Relaxed structures: PtPdSi2

A uniaxial stress strained PtPdSi2 along [010]. Positive strain is tensile. Indices refer to the conventional cell of the ordered crystal (Pmc21). The atoms and the rest of the lattice relaxed, so that the only stress is the imposed one.

PtPdSi2 (Pmc21), -0.75% uniaxial strain along [010], relaxed in PBE (VASP):
{"group": "Pmc2_1", "cell": {"a": 3.566, "b": 6.034, "c": 5.645}, "sites": [["Pd", "2b", 0.5, 0.4462, 0.4985], ["Pt", "2a", 0, 0.0614, 0.4991], ["Si", "2a", 0, 0.3279, 0.177], ["Si", "2b", 0.5, 0.1692, 0.8198]]}

PtPdSi2 (Pmc21), +0.75% uniaxial strain along [010], relaxed in PBE (VASP):
{"group": "Pmc2_1", "cell": {"a": 3.538, "b": 6.126, "c": 5.629}, "sites": [["Pd", "2b", 0.5, 0.4466, 0.4987], ["Pt", "2a", 0, 0.0613, 0.499], ["Si", "2a", 0, 0.3254, 0.1772], ["Si", "2b", 0.5, 0.1712, 0.8194]]}

PtPdSi2 (Pmc21), +1.5% uniaxial strain along [010], relaxed in PBE (VASP):
{"group": "Pmc2_1", "cell": {"a": 3.524, "b": 6.171, "c": 5.621}, "sites": [["Pd", "2b", 0.5, 0.4468, 0.4988], ["Pt", "2a", 0, 0.0614, 0.4992], ["Si", "2a", 0, 0.324, 0.1772], ["Si", "2b", 0.5, 0.1722, 0.8192]]}

PtPdSi2 (Pmc21), +1.5% uniaxial strain along [010], other dimensions held, relaxed in PBE (VASP):
{"group": "Pmc2_1", "cell": {"a": 3.552, "b": 6.171, "c": 5.637}, "sites": [["Pd", "2b", 0.5, 0.4473, 0.4998], ["Pt", "2a", 0, 0.0608, 0.4981], ["Si", "2a", 0, 0.325, 0.1779], ["Si", "2b", 0.5, 0.1711, 0.8185]]}
